Relaxed structures: TiPtSi

In TiPtSi, every Ti atom was replaced by Zr or Hf. Each began in the structure of TiPtSi, and the atoms and the lattice relaxed within its symmetry.

ZrPtSi (F-43m), relaxed in PBE (VASP):
{"group": "F-43m", "cell": {"a": 6.131}, "sites": [["Pt", "4c", 0.25, 0.25, 0.25], ["Si", "4a", 0, 0, 0], ["Zr", "4b", 0, 0, 0.5]]}

HfPtSi (F-43m), relaxed in PBE (VASP):
{"group": "F-43m", "cell": {"a": 6.096}, "sites": [["Hf", "4b", 0, 0, 0.5], ["Pt", "4c", 0.25, 0.25, 0.25], ["Si", "4a", 0, 0, 0]]}

HfPtSi (F-43m), held on the lattice of TiPtSi, relaxed in PBE (VASP):
{"group": "F-43m", "cell": {"a": 5.897}, "sites": [["Hf", "4b", 0, 0, 0.5], ["Pt", "4c", 0.25, 0.25, 0.25], ["Si", "4a", 0, 0, 0]]}

HfPtSi (F-43m), held on the lattice of TiPtSi, relaxed in r2SCAN (GPAW):
{"group": "F-43m", "cell": {"a": 5.872}, "sites": [["Hf", "4b", 0, 0, 0.5], ["Pt", "4c", 0.25, 0.25, 0.25], ["Si", "4a", 0, 0, 0]]}
